Hexagonal BaPd2Si from first principles

This crystal was modelled from BaCu2Si (P63/mmc) by replacing Cu by Pd.

How was it computed?
We optimised the atoms and lattice with plane-wave r2SCAN in VASP, keeping the symmetry. We then ran TM (VASP) on the result. For comparison we relaxed it with PBEsol (VASP) and the machine-learned potential PET-OMAD-S.

Computing times, on virtual CPUs of a shared AMD EPYC server
Method | k-points | One run
r2SCAN (VASP) | 11×11×4 | not given
r2SCAN (GPAW) | 11×11×4 | 3.2 min on 8 CPUs
PBEsol (VASP) | 11×11×4 | not given
TM (VASP) | 11×11×4 | not given
PET-OMAD-S | n/a | under 1 s on 1 CPU
PBEsol+DMFT (w2dynamics) | 10×10×4 | not given
One run is the wall time to compute the 8-atom cell from scratch, at fixed geometry with those k-points, plus any analysis of its bands, orbitals and charges, which differs between methods. DMFT's k-points and times are for primitive cells, which can have fewer atoms, and one run covers its bands and all the iterations of its loop.

TM is Tao and Mo's meta-GGA, which comes from an expansion of the density matrix. The density of states is a broadened average over interpolated bands, and can be 20% or more from the value at the Fermi level itself.

Where are the atoms?
The crystal is hexagonal (P63/mmc). Its primitive cell in POSCAR format:
BaPd2Si
1.0
4.2963 0 0
-2.1482 3.7207 0
0 0 11.4053
Si Pd Ba
2 4 2
Direct
0 0 0
0 0 0.5
0.3333 0.6667 0.545
0.6667 0.3333 0.455
0.6667 0.3333 0.045
0.3333 0.6667 0.955
0.3333 0.6667 0.25
0.6667 0.3333 0.75

What does the calculation predict?
Method | Formation energy (eV/atom) | Volume per atom (Å³) | Bulk modulus (GPa) | Density of states at E_F (states/eV per atom)
r2SCAN | −0.710 | 22.79 | n/a | 0.58
PBEsol | −0.693 | 22.07 | n/a | 0.62
PET-OMAD-S | −0.692 | 22.13 | 67 | n/a
TM | n/a | n/a | n/a | 0.64

It has no band gap in r2SCAN. Dynamical mean-field theory (PBEsol+DMFT in w2dynamics; U = 5.1 eV and J = 0.7 eV on Pd d) describes the paramagnet at 600 K. Such results depend on U and J. The paramagnet is a Fermi liquid. It has a mass enhancement of 1.0 and no large unscreened d moment.

What is known of its stability?
At 0 K, PET-OMAD-S finds no imaginary vibration in a supercell of 32 atoms.